Relaxed structures: Ba10InAl10Bi

The amount of Y in Ba10InAl10Bi was varied, by putting it in place of one Ba atom (next to 6 Al, 7 Ba, 2 Bi and 1 In) in cells of 44 and 22 atoms. In each cell the atoms and the lattice relaxed.

Ba10InAl10Bi (Pmm2), relaxed in PBEsol:
{"group": "Pmm2", "cell": {"a": 5.977, "b": 11.078, "c": 10.378}, "sites": [["Al", "1b", 0, 0.5, 0.4906], ["Al", "1d", 0.5, 0.5, 0.9901], ["Al", "2f", 0.2349, 0.5, 0.2563], ["Al", "2f", 0.2649, 0.5, 0.7541], ["Al", "2g", 0, 0.3187, 0.6671], ["Al", "2h", 0.5, 0.3197, 0.1669], ["Ba", "1a", 0, 0, 0.6679], ["Ba", "1c", 0.5, 0, 0.1636], ["Ba", "2g", 0, 0.2067, 0.3317], ["Ba", "2g", 0, 0.3302, 0.9996], ["Ba", "2h", 0.5, 0.2065, 0.8359], ["Ba", "2h", 0.5, 0.3275, 0.5006], ["Bi", "1c", 0.5, 0, 0.4983], ["In", "1a", 0, 0, 0.9985]]}

Ba10InAl10Bi (Pmm2), relaxed in r2SCAN+rVV10:
{"group": "Pmm2", "cell": {"a": 6.038, "b": 11.218, "c": 10.483}, "sites": [["Al", "1b", 0, 0.5, 0.4903], ["Al", "1d", 0.5, 0.5, 0.9884], ["Al", "2f", 0.2336, 0.5, 0.2576], ["Al", "2f", 0.2655, 0.5, 0.754], ["Al", "2g", 0, 0.3226, 0.6667], ["Al", "2h", 0.5, 0.3246, 0.1669], ["Ba", "1a", 0, 0, 0.6688], ["Ba", "1c", 0.5, 0, 0.1626], ["Ba", "2g", 0, 0.2064, 0.3309], ["Ba", "2g", 0, 0.33, 0.9995], ["Ba", "2h", 0.5, 0.2054, 0.8369], ["Ba", "2h", 0.5, 0.3269, 0.5008], ["Bi", "1c", 0.5, 0, 0.4982], ["In", "1a", 0, 0, 0.9986]]}

Y substituting for Ba (next to 6 Al, 7 Ba, 2 Bi and 1 In) in Ba10InAl10Bi (Pmm2), 5% Y, relaxed in r2SCAN:
44
Lattice="-12.1511 0 0 6.0755 0.0412 10.4773 -6.0755 11.2492 0.0435" pbc="T T T"
Ba -12.151 3.728 0.016
Ba -6.076 3.729 0.014
In -12.151 11.237 0.084
Al -9.105 3.67 1.771
Al -3.046 3.67 1.771
Al -15.109 7.633 1.814
Al -9.193 7.633 1.814
Ba -15.116 11.206 1.827
Ba -9.186 11.206 1.827
Al -13.562 5.603 2.71
Al -10.74 5.603 2.71
Al -7.489 5.664 2.698
Al -4.662 5.664 2.698
Y -12.151 8.264 3.396
Ba -6.076 2.284 3.487
Ba 0 2.282 3.494
Ba -6.076 8.946 3.503
Al -12.151 5.637 5.125
Al -6.076 5.659 5.143
Bi -2.954 0.104 5.287
Bi 2.954 0.104 5.287
Ba -9.115 3.734 5.269
Ba -3.036 3.734 5.269
Ba -9.111 7.667 5.264
Ba -3.04 7.667 5.264
Al -12.151 7.683 6.897
Ba -12.151 11.231 6.919
Al -6.076 3.679 7
Al 0 3.709 7.02
Al -6.076 7.644 6.996
Ba 0 0.048 7.095
Al -10.534 5.706 7.917
Al -7.698 5.666 7.911
Al -4.453 5.666 7.911
Al -1.617 5.706 7.917
Ba -3.071 2.332 8.794
Ba 3.071 2.332 8.794
Ba -9.119 8.997 8.786
Ba -3.032 8.997 8.786
Al -9.124 5.703 10.385
Al -3.027 5.703 10.385
Ba -6.076 7.615 10.457
Ba 0 7.632 10.484
In -12.151 11.288 10.495

Y substituting for Ba (next to 6 Al, 7 Ba, 2 Bi and 1 In) in Ba10InAl10Bi (Pmm2), 5% Y, relaxed in PBEsol:
44
Lattice="-11.9437 0 0 5.9718 0.0343 10.3121 -5.9718 11.0473 0.0363" pbc="T T T"
Ba -11.944 3.658 0.017
Ba -5.972 3.659 0.019
In -11.944 11.029 0.096
Al -8.954 3.532 1.739
Al -2.989 3.532 1.739
Al -14.858 7.567 1.774
Al -9.029 7.567 1.774
Ba -14.878 11.016 1.785
Ba -9.01 11.016 1.785
Al -7.379 5.558 2.644
Al -4.564 5.558 2.644
Al -13.345 5.517 2.653
Al -10.543 5.517 2.653
Ba -5.972 2.214 3.447
Ba 0 2.243 3.448
Y -11.944 8.211 3.355
Ba -5.972 8.795 3.456
Al -11.944 5.543 5.055
Al -5.972 5.548 5.068
Bi -2.919 0.078 5.19
Bi 2.919 0.078 5.19
Ba -8.958 3.657 5.177
Ba -2.986 3.657 5.177
Ba -8.953 7.515 5.176
Ba -2.99 7.515 5.176
Al -11.944 7.601 6.798
Ba -11.944 11.031 6.816
Al -5.972 3.537 6.89
Al 0 3.564 6.901
Al -5.972 7.562 6.887
Ba 0 0.034 6.979
Al -10.368 5.59 7.784
Al -7.556 5.555 7.783
Al -4.388 5.555 7.783
Al -1.575 5.59 7.784
Ba -3.013 2.292 8.635
Ba 3.013 2.292 8.635
Ba -8.963 8.823 8.627
Ba -2.98 8.823 8.627
Al -8.965 5.59 10.237
Al -2.979 5.59 10.237
In -5.972 0.047 10.282
Ba -5.972 7.472 10.296
Ba 0 7.491 10.32

Y substituting for Ba (next to 6 Al, 7 Ba, 2 Bi and 1 In) in Ba10InAl10Bi (Pmm2), 5% Y, relaxed in r2SCAN+rVV10:
44
Lattice="-12.0778 0 0 6.0389 0.0411 10.4143 -6.0389 11.1843 0.0434" pbc="T T T"
Ba -12.078 3.698 0.018
Ba -6.039 3.698 0.016
In -12.078 11.163 0.097
Al -9.052 3.631 1.761
Al -3.026 3.631 1.761
Al -15.021 7.61 1.8
Al -9.135 7.61 1.8
Ba -15.034 11.147 1.813
Ba -9.122 11.147 1.813
Al -13.485 5.578 2.691
Al -10.67 5.578 2.691
Al -7.45 5.631 2.679
Al -4.628 5.631 2.679
Y -12.078 8.256 3.375
Ba -6.039 2.245 3.472
Ba 0 2.26 3.479
Ba -6.039 8.912 3.487
Al -12.078 5.609 5.099
Al -6.039 5.624 5.115
Ba -9.059 3.703 5.235
Ba -3.018 3.703 5.235
Ba -9.053 7.626 5.233
Ba -3.025 7.626 5.233
Bi -2.939 0.095 5.253
Bi 2.939 0.095 5.253
Al -12.078 7.658 6.857
Ba -12.078 11.169 6.883
Al -6.039 3.636 6.958
Al 0 3.666 6.975
Al -6.039 7.616 6.955
Ba 0 0.046 7.06
Al -7.648 5.631 7.861
Al -4.43 5.631 7.861
Al -10.476 5.671 7.866
Al -1.601 5.671 7.866
Ba -3.052 2.312 8.736
Ba 3.052 2.312 8.736
Ba -9.064 8.953 8.728
Ba -3.014 8.953 8.728
Al -9.069 5.669 10.329
Al -3.009 5.669 10.329
In -6.039 0.046 10.385
Ba -6.039 7.574 10.393
Ba 0 7.597 10.423

Y substituting for Ba (next to 6 Al, 7 Ba, 2 Bi and 1 In) in Ba10InAl10Bi (Pmm2), 10% Y, relaxed in r2SCAN:
22
Lattice="-6.0622 0 0 0 -0.1134 -10.4234 0 -11.2284 -0.1198" pbc="T T T"
Ba 0 -7.626 -10.491
In 0 -0.143 -10.353
Al -3.031 -7.67 -8.756
Al -3.031 -3.681 -8.685
Ba -3.031 -0.192 -8.568
Al -4.652 -5.706 -7.832
Al -1.41 -5.706 -7.832
Y 0 -3.061 -7.144
Ba 0 -9.156 -7.019
Al 0 -5.657 -5.41
Ba -3.031 -7.528 -5.267
Ba -3.031 -3.549 -5.271
Bi -3.031 -11.086 -5.199
Al 0 -3.591 -3.667
Al 0 -7.592 -3.529
Ba 0 -0.055 -3.453
Al -4.452 -5.576 -2.649
Al -1.611 -5.576 -2.649
Ba -3.031 -8.958 -1.762
Ba -3.031 -2.27 -1.754
Al -3.031 -5.547 -0.185
Ba 0 -3.626 -0.12

Y substituting for Ba (next to 6 Al, 7 Ba, 2 Bi and 1 In) in Ba10InAl10Bi (Pmm2), 10% Y, relaxed in PBEsol:
22
Lattice="-5.9575 0 0 0 -0.0973 -10.2588 0 -11.0196 -0.1028" pbc="T T T"
Ba 0 -7.471 -10.308
In 0 -0.116 -10.174
Al -2.979 -7.587 -8.606
Al -2.979 -3.526 -8.552
Ba -2.979 -0.154 -8.447
Al -4.555 -5.575 -7.708
Al -1.402 -5.575 -7.708
Y 0 -2.895 -7.008
Ba 0 -8.973 -6.883
Al 0 -5.542 -5.305
Ba -2.979 -7.403 -5.183
Ba -2.979 -3.507 -5.182
Bi -2.979 -10.922 -5.129
Al 0 -3.468 -3.586
Al 0 -7.525 -3.471
Ba 0 -0.052 -3.389
Al -4.386 -5.483 -2.602
Al -1.571 -5.483 -2.602
Ba -2.979 -8.776 -1.743
Ba -2.979 -2.239 -1.745
Al -2.979 -5.452 -0.153
Ba 0 -3.556 -0.101

Y substituting for Ba (next to 6 Al, 7 Ba, 2 Bi and 1 In) in Ba10InAl10Bi (Pmm2), 10% Y, relaxed in r2SCAN+rVV10:
22
Lattice="-6.0275 0 0 0 -0.1147 -10.3604 0 -11.1593 -0.1213" pbc="T T T"
Ba 0 -7.59 -10.426
In 0 -0.145 -10.277
Al -3.014 -7.642 -8.702
Al -3.014 -3.638 -8.638
Ba -3.014 -0.182 -8.518
Al -4.621 -5.667 -7.789
Al -1.407 -5.667 -7.789
Y 0 -3.003 -7.105
Ba 0 -9.115 -6.971
Al 0 -5.621 -5.374
Bi -3.014 -11.037 -5.172
Ba -3.014 -7.496 -5.238
Ba -3.014 -3.531 -5.24
Al 0 -3.553 -3.643
Al 0 -7.568 -3.512
Ba 0 -0.055 -3.423
Al -4.43 -5.547 -2.638
Al -1.597 -5.547 -2.638
Ba -3.014 -8.908 -1.756
Ba -3.014 -2.249 -1.752
Al -3.014 -5.515 -0.179
Ba 0 -3.599 -0.124
